Relaxed structures: TiNb2Sn

In TiNb2Sn, every Sn atom was replaced by Al, Ga or Sb. Each began in the structure of TiNb2Sn, and the atoms and the lattice relaxed within its symmetry.

TiNb2Sn (P42/mmc), relaxed in BEEF-vdW (VASP):
{"group": "P4_2/mmc", "cell": {"a": 5.281, "c": 5.341}, "sites": [["Nb", "4k", 0.2463, 0.5, 0.5], ["Sn", "2c", 0, 0.5, 0], ["Ti", "2e", 0, 0, 0.25]]}

TiNb2Sn (P42/mmc), relaxed in r2SCAN+D3(BJ)-ATM+SOC (our DFT code):
{"group": "P4_2/mmc", "cell": {"a": 5.232, "c": 5.323}, "sites": [["Nb", "4k", 0.2446, 0.5, 0.5], ["Sn", "2c", 0, 0.5, 0], ["Ti", "2e", 0, 0, 0.25]]}

TiNb2Sn (P42/mmc), relaxed in HSEsol (our DFT code):
{"group": "P4_2/mmc", "cell": {"a": 5.167, "c": 5.327}, "sites": [["Nb", "4k", 0.2398, 0.5, 0.5], ["Sn", "2c", 0, 0.5, 0], ["Ti", "2e", 0, 0, 0.25]]}

TiNb2Al (P42/mmc), relaxed in BEEF-vdW (VASP):
{"group": "P4_2/mmc", "cell": {"a": 5.141, "c": 5.23}, "sites": [["Al", "2c", 0, 0.5, 0], ["Nb", "4k", 0.2448, 0.5, 0.5], ["Ti", "2e", 0, 0, 0.25]]}

TiNb2Al (P42/mmc), relaxed in r2SCAN+D3(BJ)-ATM+SOC (our DFT code):
{"group": "P4_2/mmc", "cell": {"a": 5.1, "c": 5.223}, "sites": [["Al", "2c", 0, 0.5, 0], ["Nb", "4k", 0.2438, 0.5, 0.5], ["Ti", "2e", 0, 0, 0.25]]}

TiNb2Al (P42/mmc), relaxed in HSEsol (our DFT code):
{"group": "P4_2/mmc", "cell": {"a": 5.038, "c": 5.232}, "sites": [["Al", "2c", 0, 0.5, 0], ["Nb", "4k", 0.2396, 0.5, 0.5], ["Ti", "2e", 0, 0, 0.25]]}

TiNb2Ga (P42/mmc), relaxed in PBEsol (our DFT code):
{"group": "P4_2/mmc", "cell": {"a": 5.063, "c": 5.137}, "sites": [["Ga", "2c", 0, 0.5, 0], ["Nb", "4k", 0.2455, 0.5, 0.5], ["Ti", "2e", 0, 0, 0.25]]}

TiNb2Ga (P42/mmc), relaxed in BEEF-vdW (VASP):
{"group": "P4_2/mmc", "cell": {"a": 5.131, "c": 5.194}, "sites": [["Ga", "2c", 0, 0.5, 0], ["Nb", "4k", 0.2462, 0.5, 0.5], ["Ti", "2e", 0, 0, 0.25]]}

TiNb2Ga (P42/mmc), relaxed in r2SCAN+D3(BJ)-ATM+SOC (our DFT code):
{"group": "P4_2/mmc", "cell": {"a": 5.082, "c": 5.175}, "sites": [["Ga", "2c", 0, 0.5, 0], ["Nb", "4k", 0.2457, 0.5, 0.5], ["Ti", "2e", 0, 0, 0.25]]}

TiNb2Ga (P42/mmc), relaxed in HSE06 (our DFT code):
{"group": "P4_2/mmc", "cell": {"a": 5.064, "c": 5.218}, "sites": [["Ga", "2c", 0, 0.5, 0], ["Nb", "4k", 0.2442, 0.5, 0.5], ["Ti", "2e", 0, 0, 0.25]]}

TiNb2Ga (P42/mmc), relaxed in HSEsol (our DFT code):
{"group": "P4_2/mmc", "cell": {"a": 5.02, "c": 5.182}, "sites": [["Ga", "2c", 0, 0.5, 0], ["Nb", "4k", 0.2429, 0.5, 0.5], ["Ti", "2e", 0, 0, 0.25]]}

TiNb2Sb (P42/mmc), relaxed in BEEF-vdW (VASP):
{"group": "P4_2/mmc", "cell": {"a": 5.282, "c": 5.255}, "sites": [["Nb", "4k", 0.2476, 0.5, 0.5], ["Sb", "2c", 0, 0.5, 0], ["Ti", "2e", 0, 0, 0.25]]}

TiNb2Sb (P42/mmc), relaxed in r2SCAN+D3(BJ)-ATM+SOC (our DFT code):
{"group": "P4_2/mmc", "cell": {"a": 5.243, "c": 5.23}, "sites": [["Nb", "4k", 0.247, 0.5, 0.5], ["Sb", "2c", 0, 0.5, 0], ["Ti", "2e", 0, 0, 0.25]]}

TiNb2Sb (P42/mmc), relaxed in HSEsol (our DFT code):
{"group": "P4_2/mmc", "cell": {"a": 5.194, "c": 5.194}, "sites": [["Nb", "4k", 0.2455, 0.5, 0.5], ["Sb", "2c", 0, 0.5, 0], ["Ti", "2e", 0, 0, 0.25]]}

TiNb2Ga (P42/mmc), held on the lattice of TiNb2Sn, relaxed in r2SCAN (our DFT code):
{"group": "P4_2/mmc", "cell": {"a": 5.244, "c": 5.357}, "sites": [["Ga", "2c", 0, 0.5, 0], ["Nb", "4k", 0.2459, 0.5, 0.5], ["Ti", "2e", 0, 0, 0.25]]}

TiNb2Ga (P42/mmc), held on the lattice of TiNb2Sn, relaxed in PBEsol (our DFT code):
{"group": "P4_2/mmc", "cell": {"a": 5.205, "c": 5.293}, "sites": [["Ga", "2c", 0, 0.5, 0], ["Nb", "4k", 0.246, 0.5, 0.5], ["Ti", "2e", 0, 0, 0.25]]}

TiNb2Ga (P42/mmc), held on the lattice of TiNb2Sn, relaxed in BEEF-vdW (VASP):
{"group": "P4_2/mmc", "cell": {"a": 5.285, "c": 5.333}, "sites": [["Ga", "2c", 0, 0.5, 0], ["Nb", "4k", 0.247, 0.5, 0.5], ["Ti", "2e", 0, 0, 0.25]]}

TiNb2Ga (P42/mmc), held on the lattice of TiNb2Sn, relaxed in r2SCAN+D3(BJ)-ATM+SOC (our DFT code):
{"group": "P4_2/mmc", "cell": {"a": 5.232, "c": 5.322}, "sites": [["Ga", "2c", 0, 0.5, 0], ["Nb", "4k", 0.2463, 0.5, 0.5], ["Ti", "2e", 0, 0, 0.25]]}

TiNb2Ga (P42/mmc), held on the lattice of TiNb2Sn, relaxed in HSE06 (our DFT code):
{"group": "P4_2/mmc", "cell": {"a": 5.211, "c": 5.363}, "sites": [["Ga", "2c", 0, 0.5, 0], ["Nb", "4k", 0.2459, 0.5, 0.5], ["Ti", "2e", 0, 0, 0.25]]}

TiNb2Ga (P42/mmc), held on the lattice of TiNb2Sn, relaxed in HSEsol (our DFT code):
{"group": "P4_2/mmc", "cell": {"a": 5.168, "c": 5.327}, "sites": [["Ga", "2c", 0, 0.5, 0], ["Nb", "4k", 0.2453, 0.5, 0.5], ["Ti", "2e", 0, 0, 0.25]]}
